Relaxed structures: AgCNS

Hydrostatic pressure was applied to AgCNS. The atoms and the lattice relaxed at each pressure.

AgCNS (C2/c), relaxed in LDA (SIESTA) (doubtful: it relaxed to a cell whose proportions differ from the given one's by over 8%):
{"group": "C2/c", "cell": {"a": 8.383, "b": 7.716, "c": 7.702, "beta": 91.48}, "sites": [["Ag", "8f", 0.0948, 0.1365, 0.0946], ["C", "8f", 0.1439, 0.4064, 0.6126], ["N", "8f", 0.0615, 0.2985, 0.5449], ["S", "8f", 0.2392, 0.0548, 0.7953]]}

AgCNS (C2/c), at 4 GPa, relaxed in PBEsol (our DFT code):
{"group": "C2/c", "cell": {"a": 8.189, "b": 7.662, "c": 7.756, "beta": 90.1}, "sites": [["Ag", "8f", 0.1004, 0.1414, 0.0941], ["C", "8f", 0.141, 0.4031, 0.6168], ["N", "8f", 0.0594, 0.2989, 0.5476], ["S", "8f", 0.2427, 0.049, 0.7892]]}

AgCNS (C2/c), at 4 GPa, relaxed in r2SCAN (our DFT code):
{"group": "C2/c", "cell": {"a": 8.135, "b": 7.753, "c": 8.002, "beta": 90.5}, "sites": [["Ag", "8f", 0.1007, 0.1402, 0.4033], ["C", "8f", 0.1388, 0.3999, 0.8834], ["N", "8f", 0.0582, 0.2968, 0.9494], ["S", "8f", 0.2468, 0.0448, 0.7081]]}

AgCNS (C2/c), at 4 GPa, relaxed in LDA (SIESTA):
{"group": "C2/c", "cell": {"a": 7.811, "b": 7.557, "c": 7.749, "beta": 91.57}, "sites": [["Ag", "8f", 0.0991, 0.136, 0.408], ["C", "8f", 0.1384, 0.4102, 0.8789], ["N", "8f", 0.0623, 0.2966, 0.9508], ["S", "8f", 0.2479, 0.0625, 0.7181]]}

AgCNS (C2/c), at 8 GPa, relaxed in PBEsol (our DFT code):
{"group": "C2/c", "cell": {"a": 7.75, "b": 7.513, "c": 7.767, "beta": 91.87}, "sites": [["Ag", "8f", 0.1016, 0.1395, 0.4071], ["C", "8f", 0.1387, 0.408, 0.8784], ["N", "8f", 0.0612, 0.2985, 0.95], ["S", "8f", 0.2476, 0.058, 0.7191]]}

AgCNS (C2/c), at 8 GPa, relaxed in r2SCAN (our DFT code):
{"group": "C2/c", "cell": {"a": 7.785, "b": 7.579, "c": 7.964, "beta": 92.16}, "sites": [["Ag", "8f", 0.1012, 0.1375, 0.4045], ["C", "8f", 0.1377, 0.405, 0.8803], ["N", "8f", 0.0602, 0.297, 0.9481], ["S", "8f", 0.2498, 0.4458, 0.2858]]}

AgCNS (C2/c), at 8 GPa, relaxed in LDA (SIESTA):
{"group": "C2/c", "cell": {"a": 7.467, "b": 7.447, "c": 7.771, "beta": 92.84}, "sites": [["Ag", "8f", 0.1, 0.1356, 0.4087], ["C", "8f", 0.1363, 0.4152, 0.8755], ["N", "8f", 0.0641, 0.2971, 0.9488], ["S", "8f", 0.2493, 0.4307, 0.2757]]}

AgCNS (C2/c), at 12 GPa, relaxed in PBEsol (our DFT code):
{"group": "C2/c", "cell": {"a": 7.451, "b": 7.409, "c": 7.77, "beta": 92.85}, "sites": [["Ag", "8f", 0.1014, 0.1378, 0.4078], ["C", "8f", 0.1378, 0.4131, 0.876], ["N", "8f", 0.0627, 0.2997, 0.9483], ["S", "8f", 0.2495, 0.0655, 0.7241]]}

AgCNS (C2/c), at 12 GPa, relaxed in r2SCAN (our DFT code):
{"group": "C2/c", "cell": {"a": 7.524, "b": 7.458, "c": 7.944, "beta": 93.13}, "sites": [["Ag", "8f", 0.101, 0.1356, 0.4055], ["C", "8f", 0.1372, 0.4098, 0.8782], ["N", "8f", 0.0616, 0.2984, 0.9469], ["S", "8f", 0.2485, 0.4386, 0.2814]]}

AgCNS (C2/c), at 12 GPa, relaxed in LDA (SIESTA):
{"group": "C2/c", "cell": {"a": 7.227, "b": 7.357, "c": 7.774, "beta": 93.57}, "sites": [["Ag", "8f", 0.1, 0.1349, 0.9093], ["C", "8f", 0.1352, 0.4199, 0.3738], ["N", "8f", 0.066, 0.2983, 0.4476], ["S", "8f", 0.2484, 0.4249, 0.7717]]}

AgCNS (C2/c), at 16 GPa, relaxed in PBEsol (our DFT code):
{"group": "C2/c", "cell": {"a": 7.217, "b": 7.329, "c": 7.767, "beta": 93.44}, "sites": [["Ag", "8f", 0.1011, 0.1364, 0.9083], ["C", "8f", 0.137, 0.4179, 0.3745], ["N", "8f", 0.0646, 0.3006, 0.4471], ["S", "8f", 0.2494, 0.4283, 0.7723]]}

AgCNS (C2/c), at 16 GPa, relaxed in r2SCAN (our DFT code):
{"group": "C2/c", "cell": {"a": 7.314, "b": 7.369, "c": 7.924, "beta": 93.75}, "sites": [["Ag", "8f", 0.1007, 0.1345, 0.9062], ["C", "8f", 0.137, 0.4142, 0.3768], ["N", "8f", 0.063, 0.2998, 0.446], ["S", "8f", 0.2479, 0.4328, 0.778]]}

AgCNS (C2/c), at 16 GPa, relaxed in LDA (SIESTA):
{"group": "C2/c", "cell": {"a": 7.04, "b": 7.28, "c": 7.772, "beta": 94.15}, "sites": [["Ag", "8f", 0.0996, 0.1345, 0.9096], ["C", "8f", 0.1347, 0.4243, 0.3727], ["N", "8f", 0.0675, 0.2997, 0.4465], ["S", "8f", 0.2484, 0.4201, 0.7688]]}
